Relaxed structures: GaAlSb2

A uniaxial stress strained GaAlSb2 along [001]. Positive strain is tensile. Indices refer to the conventional cell of the ordered crystal (Cm). On the hexagonal axes of the simpler crystal in which Al and Ga aren't told apart, [001] is of the type <10-11>. The atoms and the rest of the lattice relaxed, so that the only stress is the imposed one.

GaAlSb2 (Cm), -1.6% uniaxial strain along [001], relaxed in LDA (VASP):
{"group": "Cm", "cell": {"a": 16.073, "b": 4.315, "c": 10.098, "beta": 105.65}, "sites": [["Al", "2a", 0.0562, 0.5, 0.1112], ["Al", "2a", 0.1115, 0.5, 0.7229], ["Al", "2a", 0.444, 0.5, 0.3899], ["Ga", "2a", 0.2226, 0, 0.4452], ["Ga", "2a", 0.2787, 0, 0.0566], ["Ga", "2a", 0.3879, 0.5, 0.7787], ["Sb", "2a", 0.0982, 0, 0.5687], ["Sb", "2a", 0.1538, 0, 0.1794], ["Sb", "2a", 0.2647, 0.5, 0.9048], ["Sb", "2a", 0.3178, 0.5, 0.5135], ["Sb", "2a", 0.4304, 0, 0.2357], ["Sb", "2a", 0.4838, 0, 0.8436]]}

GaAlSb2 (Cm), -0.8% uniaxial strain along [001], relaxed in LDA (VASP):
{"group": "Cm", "cell": {"a": 16.033, "b": 4.308, "c": 10.18, "beta": 105.78}, "sites": [["Al", "2a", 0.0561, 0.5, 0.111], ["Al", "2a", 0.1113, 0.5, 0.7224], ["Al", "2a", 0.4438, 0.5, 0.3895], ["Ga", "2a", 0.2225, 0, 0.4451], ["Ga", "2a", 0.2785, 0, 0.0562], ["Ga", "2a", 0.3877, 0.5, 0.7786], ["Sb", "2a", 0.0982, 0, 0.5684], ["Sb", "2a", 0.1542, 0, 0.1802], ["Sb", "2a", 0.2646, 0.5, 0.9046], ["Sb", "2a", 0.3182, 0.5, 0.5143], ["Sb", "2a", 0.4304, 0, 0.2355], ["Sb", "2a", 0.4843, 0, 0.8444]]}

GaAlSb2 (Cm), +0.8% uniaxial strain along [001], relaxed in LDA (VASP):
{"group": "Cm", "cell": {"a": 15.953, "b": 4.294, "c": 10.344, "beta": 106.06}, "sites": [["Al", "2a", 0.0557, 0.5, 0.1105], ["Al", "2a", 0.1109, 0.5, 0.7216], ["Al", "2a", 0.4433, 0.5, 0.3888], ["Ga", "2a", 0.2223, 0, 0.4446], ["Ga", "2a", 0.2781, 0, 0.0557], ["Ga", "2a", 0.3874, 0.5, 0.7783], ["Sb", "2a", 0.0982, 0, 0.568], ["Sb", "2a", 0.1549, 0, 0.1815], ["Sb", "2a", 0.2645, 0.5, 0.9044], ["Sb", "2a", 0.319, 0.5, 0.5158], ["Sb", "2a", 0.4305, 0, 0.2353], ["Sb", "2a", 0.4851, 0, 0.8458]]}

GaAlSb2 (Cm), +1.6% uniaxial strain along [001], relaxed in LDA (VASP):
{"group": "Cm", "cell": {"a": 15.916, "b": 4.288, "c": 10.426, "beta": 106.22}, "sites": [["Al", "2a", 0.0555, 0.5, 0.1102], ["Al", "2a", 0.1107, 0.5, 0.7213], ["Al", "2a", 0.4431, 0.5, 0.3885], ["Ga", "2a", 0.2222, 0, 0.4443], ["Ga", "2a", 0.2779, 0, 0.0555], ["Ga", "2a", 0.3872, 0.5, 0.7781], ["Sb", "2a", 0.0982, 0, 0.5679], ["Sb", "2a", 0.1552, 0, 0.182], ["Sb", "2a", 0.2645, 0.5, 0.9044], ["Sb", "2a", 0.3194, 0.5, 0.5164], ["Sb", "2a", 0.4305, 0, 0.2352], ["Sb", "2a", 0.4854, 0, 0.8463]]}

GaAlSb2 (Cm), +1.6% uniaxial strain along [001], other dimensions held, relaxed in LDA (VASP):
{"group": "Cm", "cell": {"a": 16.012, "b": 4.301, "c": 10.426, "beta": 106.17}, "sites": [["Al", "2a", 0.0556, 0.5, 0.1105], ["Al", "2a", 0.1108, 0.5, 0.7215], ["Al", "2a", 0.4432, 0.5, 0.3887], ["Ga", "2a", 0.2222, 0, 0.4445], ["Ga", "2a", 0.278, 0, 0.0557], ["Ga", "2a", 0.3873, 0.5, 0.7783], ["Sb", "2a", 0.0981, 0, 0.5678], ["Sb", "2a", 0.1551, 0, 0.1818], ["Sb", "2a", 0.2645, 0.5, 0.9042], ["Sb", "2a", 0.3193, 0.5, 0.5161], ["Sb", "2a", 0.4304, 0, 0.2351], ["Sb", "2a", 0.4853, 0, 0.8461]]}
